Relaxed structures: MgHgPb2As4

In MgHgPb2As4, a fraction x of the Pb atoms was replaced by Ge. Every composition used one cell of 16 atoms with 4 of these sites, and the atoms and the lattice relaxed.

MgHgPb2As4 (C2), relaxed in r2SCAN (VASP):
{"group": "C2", "cell": {"a": 8.762, "b": 12.352, "c": 6.198, "beta": 134.95}, "sites": [["As", "4c", 0.2389, 0.8763, 0.4862], ["As", "4c", 0.2471, 0.1237, 0.0086], ["Hg", "2b", 0, 0.7501, 0.5], ["Mg", "2a", 0, 0.9998, 0], ["Pb", "2a", 0, 0.5001, 0], ["Pb", "2b", 0, 0.2499, 0.5]]}

MgHgPb2As4 (C2), relaxed in PBEsol (VASP):
{"group": "C2", "cell": {"a": 8.735, "b": 12.31, "c": 6.179, "beta": 134.94}, "sites": [["As", "4c", 0.2378, 0.8758, 0.4871], ["As", "4c", 0.2489, 0.1243, 0.0116], ["Hg", "2b", 0, 0.7501, 0.5], ["Mg", "2a", 0, 0.9996, 0], ["Pb", "2a", 0, 0.5002, 0], ["Pb", "2b", 0, 0.2499, 0.5]]}

MgHgPb2As4 (C2), relaxed in GAM (VASP):
{"group": "C2", "cell": {"a": 9.038, "b": 12.724, "c": 6.394, "beta": 134.95}, "sites": [["As", "4c", 0.24, 0.8772, 0.4849], ["As", "4c", 0.2448, 0.1228, 0.0051], ["Hg", "2b", 0, 0.7502, 0.5], ["Mg", "2a", 0, 0.9998, 0], ["Pb", "2a", 0, 0.5001, 0], ["Pb", "2b", 0, 0.2498, 0.5]]}

Mg2Hg2Pb3GeAs8 (C2), relaxed in PBEsol (VASP):
{"group": "C2", "cell": {"a": 8.668, "b": 12.017, "c": 8.67, "beta": 90.06}, "sites": [["As", "4c", 0.0033, 0.3827, 0.2362], ["As", "4c", 0.0092, 0.8779, 0.7583], ["As", "4c", 0.2368, 0.6112, 0.9949], ["As", "4c", 0.2429, 0.628, 0.5064], ["Ge", "2a", 0, 0.4975, 0], ["Hg", "4c", 0.2458, 0.2497, 0.2415], ["Mg", "2a", 0, 0.0035, 0], ["Mg", "2b", 0, 0.4977, 0.5], ["Pb", "2b", 0, 0.0021, 0.5], ["Pb", "4c", 0.2456, 0.75, 0.2431]]}

Mg2Hg2Pb3GeAs8 (C2), relaxed in GAM (VASP):
{"group": "C2", "cell": {"a": 8.932, "b": 12.472, "c": 8.943, "beta": 90.0}, "sites": [["As", "4c", 0.002, 0.6146, 0.7642], ["As", "4c", 0.0046, 0.1214, 0.242], ["As", "4c", 0.2376, 0.3907, 0.0036], ["As", "4c", 0.2432, 0.3733, 0.4973], ["Ge", "2a", 0, 0.5018, 0], ["Hg", "4c", 0.2482, 0.7499, 0.757], ["Mg", "2a", 0, 0.0002, 0], ["Mg", "2b", 0, 0.4997, 0.5], ["Pb", "2b", 0, 0.998, 0.5], ["Pb", "4c", 0.2476, 0.2502, 0.758]]}

MgHgPbGeAs4 (C2), relaxed in r2SCAN (VASP):
{"group": "C2", "cell": {"a": 8.609, "b": 11.78, "c": 6.089, "beta": 134.97}, "sites": [["As", "4c", 0.2321, 0.6144, 0.9899], ["As", "4c", 0.242, 0.3856, 0.4742], ["Ge", "2a", 0, 0.5, 0], ["Hg", "2b", 0, 0.7502, 0.5], ["Mg", "2a", 0, 0.9999, 0], ["Pb", "2b", 0, 0.2498, 0.5]]}

MgHgPbGeAs4 (C2), relaxed in PBEsol (VASP):
{"group": "C2", "cell": {"a": 8.597, "b": 11.73, "c": 6.08, "beta": 134.97}, "sites": [["As", "4c", 0.2312, 0.6149, 0.4747], ["As", "4c", 0.2435, 0.385, 0.0125], ["Ge", "2a", 0, 0.5, 0], ["Hg", "2b", 0, 0.7499, 0.5], ["Mg", "2a", 0, 0.0001, 0], ["Pb", "2b", 0, 0.2501, 0.5]]}

MgHgPbGeAs4 (C2), relaxed in GAM (VASP):
{"group": "C2", "cell": {"a": 8.827, "b": 12.201, "c": 6.244, "beta": 134.97}, "sites": [["As", "4c", 0.233, 0.6134, 0.9921], ["As", "4c", 0.2404, 0.3867, 0.4736], ["Ge", "2a", 0, 0.5, 0], ["Hg", "2b", 0, 0.7503, 0.5], ["Mg", "2a", 0, 0.9998, 0], ["Pb", "2b", 0, 0.2497, 0.5]]}

Mg2Hg2PbGe3As8 (C2), relaxed in PBEsol (VASP):
{"group": "C2", "cell": {"a": 8.508, "b": 11.484, "c": 8.51, "beta": 90.06}, "sites": [["As", "4c", 0.0078, 0.135, 0.743], ["As", "4c", 0.0151, 0.6268, 0.2641], ["As", "4c", 0.2368, 0.3767, 0.5087], ["As", "4c", 0.245, 0.3616, 0.9846], ["Ge", "2b", 0, 0.5014, 0.5], ["Ge", "4c", 0.2464, 0.2499, 0.7409], ["Hg", "2a", 0, 0.5023, 0], ["Hg", "2b", 0, 0.9961, 0.5], ["Mg", "4c", 0.2452, 0.7505, 0.7477], ["Pb", "2a", 0, 0.9993, 0]]}

Mg2Hg2PbGe3As8 (C2), relaxed in GAM (VASP):
{"group": "C2", "cell": {"a": 8.74, "b": 11.88, "c": 8.746, "beta": 90.01}, "sites": [["As", "4c", 0.0109, 0.1368, 0.7459], ["As", "4c", 0.013, 0.628, 0.2671], ["As", "4c", 0.2349, 0.376, 0.5093], ["As", "4c", 0.2488, 0.3594, 0.9851], ["Ge", "2b", 0, 0.5014, 0.5], ["Ge", "4c", 0.2483, 0.2502, 0.7414], ["Hg", "2a", 0, 0.4997, 0], ["Hg", "2b", 0, 0.9985, 0.5], ["Mg", "4c", 0.2487, 0.7501, 0.746], ["Pb", "2a", 0, 0.9993, 0]]}

MgHgGe2As4 (C2), relaxed in r2SCAN (VASP):
{"group": "C2", "cell": {"a": 8.432, "b": 11.229, "c": 5.964, "beta": 134.97}, "sites": [["As", "4c", 0.2232, 0.3772, 0.4776], ["As", "4c", 0.2463, 0.1228, 0.9699], ["Ge", "2a", 0, 0.4998, 0], ["Ge", "2b", 0, 0.2495, 0.5], ["Hg", "2b", 0, 0.7507, 0.5], ["Mg", "2a", 0, 0, 0]]}

MgHgGe2As4 (C2), relaxed in PBEsol (VASP):
{"group": "C2", "cell": {"a": 8.426, "b": 11.214, "c": 5.959, "beta": 134.95}, "sites": [["As", "4c", 0.2247, 0.3765, 0.4775], ["As", "4c", 0.2476, 0.1235, 0.973], ["Ge", "2a", 0, 0.5, 0], ["Ge", "2b", 0, 0.2496, 0.5], ["Hg", "2b", 0, 0.7506, 0.5], ["Mg", "2a", 0, 0.9998, 0]]}
